Relaxed structures: RbKNaSb

One point defect at a time was put into RbKNaSb: Na vacancy; K vacancy. The perfect cell has 32 atoms. Its lattice was held, and the atoms relaxed.

RbKNaSb (F-43m), relaxed in r2SCAN (our DFT code):
{"group": "F-43m", "cell": {"a": 8.199}, "sites": [["K", "4d", 0.25, 0.25, 0.75], ["Na", "4c", 0.25, 0.25, 0.25], ["Rb", "4a", 0, 0, 0], ["Sb", "4b", 0, 0, 0.5]]}

RbKNaSb (F-43m), relaxed in PBEsol+D4 (our DFT code):
{"group": "F-43m", "cell": {"a": 8.077}, "sites": [["K", "4d", 0.25, 0.25, 0.75], ["Na", "4c", 0.25, 0.25, 0.25], ["Rb", "4a", 0, 0, 0], ["Sb", "4b", 0, 0, 0.5]]}

A neutral Na vacancy in RbKNaSb (F-43m), 32-atom cell, spin-polarized, relaxed in r2SCAN (our DFT code):
{"group": "F-43m", "cell": {"a": 16.399}, "sites": [["K", "4c", 0.25, 0.25, 0.25], ["K", "4d", 0.25, 0.25, 0.75], ["K", "24f", 0, 0, 0.2555], ["Na", "4b", 0, 0, 0.5], ["Na", "24g", 0.0113, 0.25, 0.25], ["Rb", "16e", 0.104, 0.104, 0.104], ["Rb", "16e", 0.1286, 0.1286, 0.6286], ["Sb", "16e", 0.1246, 0.1246, 0.3754], ["Sb", "16e", 0.1287, 0.1287, 0.8713]]}

A neutral Na vacancy in RbKNaSb (F-43m), 32-atom cell, spin-polarized, relaxed in PBEsol (VASP):
{"group": "F-43m", "cell": {"a": 16.277}, "sites": [["K", "4c", 0.25, 0.25, 0.25], ["K", "4d", 0.25, 0.25, 0.75], ["K", "24f", 0, 0, 0.2565], ["Na", "4b", 0, 0, 0.5], ["Na", "24g", 0.0116, 0.25, 0.25], ["Rb", "16e", 0.1023, 0.1023, 0.1023], ["Rb", "16e", 0.1292, 0.1292, 0.6292], ["Sb", "16e", 0.1244, 0.1244, 0.3756], ["Sb", "16e", 0.1286, 0.1286, 0.8714]]}

A neutral Na vacancy in RbKNaSb (F-43m), 32-atom cell, spin-polarized, relaxed in PBEsol+D4 (our DFT code):
{"group": "F-43m", "cell": {"a": 16.154}, "sites": [["K", "4c", 0.25, 0.25, 0.25], ["K", "4d", 0.25, 0.25, 0.75], ["K", "24f", 0, 0, 0.2558], ["Na", "4b", 0, 0, 0.5], ["Na", "24g", 0.0108, 0.25, 0.25], ["Rb", "16e", 0.1034, 0.1034, 0.1034], ["Rb", "16e", 0.1288, 0.1288, 0.6288], ["Sb", "16e", 0.1244, 0.1244, 0.3756], ["Sb", "16e", 0.1285, 0.1285, 0.8715]]}

A neutral K vacancy in RbKNaSb (F-43m), 32-atom cell, spin-polarized, relaxed in r2SCAN (our DFT code):
{"group": "F-43m", "cell": {"a": 16.399}, "sites": [["K", "4c", 0.25, 0.25, 0.25], ["K", "24f", 0, 0, 0.2604], ["Na", "4a", 0, 0, 0], ["Na", "4b", 0, 0, 0.5], ["Na", "24g", 0.0126, 0.25, 0.25], ["Rb", "16e", 0.1204, 0.1204, 0.1204], ["Rb", "16e", 0.151, 0.151, 0.651], ["Sb", "16e", 0.1209, 0.1209, 0.8791], ["Sb", "16e", 0.1277, 0.1277, 0.3723]]}

A neutral K vacancy in RbKNaSb (F-43m), 32-atom cell, spin-polarized, relaxed in PBEsol (VASP):
{"group": "F-43m", "cell": {"a": 16.277}, "sites": [["K", "4c", 0.25, 0.25, 0.25], ["K", "24f", 0, 0, 0.2615], ["Na", "4a", 0, 0, 0], ["Na", "4b", 0, 0, 0.5], ["Na", "24g", 0.0128, 0.25, 0.25], ["Rb", "16e", 0.1201, 0.1201, 0.1201], ["Rb", "16e", 0.1527, 0.1527, 0.6528], ["Sb", "16e", 0.1208, 0.1208, 0.8792], ["Sb", "16e", 0.1279, 0.1279, 0.3721]]}

A neutral K vacancy in RbKNaSb (F-43m), 32-atom cell, spin-polarized, relaxed in PBEsol+D4 (our DFT code):
{"group": "F-43m", "cell": {"a": 16.154}, "sites": [["K", "4c", 0.25, 0.25, 0.25], ["K", "24f", 0, 0, 0.2609], ["Na", "4a", 0, 0, 0], ["Na", "4b", 0, 0, 0.5], ["Na", "24g", 0.012, 0.25, 0.25], ["Rb", "16e", 0.1205, 0.1205, 0.1205], ["Rb", "16e", 0.1517, 0.1517, 0.6517], ["Sb", "16e", 0.121, 0.121, 0.879], ["Sb", "16e", 0.1277, 0.1277, 0.3723]]}
